Gd2Rh2CdSn3 (Cmcm)

The starting structure is that of LaRhSn2 (Cmcm), with La replaced by Gd, and the Sn on one of its sites replaced by Cd.

VASP relaxed the atoms and the lattice in PBE+U, with PBE PAW potentials (Rh_pv, Cd, Sn_d, Gd), a 520 eV cutoff, Gaussian smearing of 0.1 eV, U = 6 eV on Gd f and 6×6×3 k-points along the computed cell's own vectors. The spins are collinear and spin–orbit coupling is left out, so no moment has an orbital part. An atom's moment is the part within a sphere round it, so the atoms' moments needn't add up to the cell's. In a test, a search of spin orders like the one below ended with antiparallel spins for three in four known antiferromagnets, and with parallel ones for seven in eight ferromagnets.

Computing times, on virtual CPUs of a shared server
Method | k-points | Work | Runs | Total CPU time
PBE+U (VASP) | 6×6×3 | 1 cell of 16 atoms, relaxed | 7 | 40 h
A total includes any relaxation, mostly from another method's geometry, and further runs for band edges, spin states, other properties or references, whose cells and meshes can differ.

The PBE+U formation energy is against the pure elements, each relaxed by the same method, and has no fitted corrections. In a test on known compounds, such values lay typically 0.05 eV per atom from measured enthalpies, and over 0.18 in one case of ten. It doesn't show whether the crystal is stable against other compounds.

Net spin moment of the 16-atom cell: PBE+U gives 0.00 μB
Formation energy: PBE+U gives −0.634 eV/atom
Volume: PBE+U gives 23.11 Å³ per atom

In PBE+U the state given has antiparallel spins that cancel, and no gap or one of under 0.1 eV. Its spins started with sizes of 7 μB on Gd. The crystal was first relaxed from a start with parallel spins, and two other patterns of signs were then tried at that geometry. The lower lay 6 meV per atom of Gd below the first state, so it was relaxed in its turn and is the one given. The first had parallel spins, with a net moment of 28.41 μB for this cell. So small a difference leaves the true order open. The relaxation kept the symmetry of the atoms and their starting spins. Any distortions of under 0.02 Å were then averaged out.

The crystal is orthorhombic, Cmcm (No. 63), with a = 4.424 Å, b = 16.764 Å, c = 9.970 Å. These and the sites are of the conventional cell, and the computed one has 16 atoms.

Element | Site | Position | Spin moment in PBE+U (μB)
Rh | 8f | 0, 0.6433, 0.0199 | −0.01
Cd | 4c | 0, 0.3976, 1/4 | 0.00
Sn | 4c | 0, 0.5623, 1/4 | −0.01
Sn | 8f | 0, 0.1979, 0.5907 | 0.01
Gd | 4a | 0, 0, 0 | 6.92
Gd | 4c | 0, 0.1954, 1/4 | −6.92